Relaxed structures: AmCl3

Films of AmCl3 were cut with (0001) or (10-10) faces. Each has the bulk's composition, and bare surfaces. The in-plane lattice was held at the bulk's, and all atoms relaxed.

The (0001) surface of AmCl3 (P63/m), 8.2 Å film, spin-polarized, relaxed in PBEsol:
16
Lattice="7.3305 0 0 -3.6652 6.3484 0 0 0 19.1809" pbc="T T F"
Cl -1.127 2.556 6.171
Cl 2.015 4.094 6.171
Cl -0.888 6.047 6.171
Am 3.665 2.116 6.914
Am 0 4.232 8.107
Cl 4.843 0.463 8.635
Cl 1.645 1.923 8.635
Cl 4.508 3.962 8.635
Cl -0.843 2.386 10.546
Cl 2.02 4.426 10.546
Cl -1.178 5.885 10.546
Am 3.665 2.116 11.074
Am 0 4.232 12.267
Cl 4.554 0.302 13.01
Cl 1.65 2.254 13.01
Cl 4.792 3.793 13.01

The (10-10) surface of AmCl3 (P63/m), 12.7 Å film, spin-polarized, relaxed in PBEsol:
16
Lattice="4.1191 0 0 0 7.3305 0 0 0 24.6121" pbc="T T F"
Cl 3.089 2.856 6.497
Cl 3.089 5.648 7.873
Am 1.03 3.637 8.15
Cl 1.03 0.836 8.401
Cl 3.089 2.894 9.919
Am 3.089 0.022 10.179
Cl 1.03 5.429 10.391
Cl 1.03 1.127 11.762
Cl 3.089 6.204 12.85
Cl 3.089 1.902 14.221
Am 1.03 7.308 14.433
Cl 1.03 4.436 14.694
Cl 3.089 6.494 16.212
Am 3.089 3.693 16.462
Cl 1.03 1.683 16.739
Cl 1.03 4.474 18.115
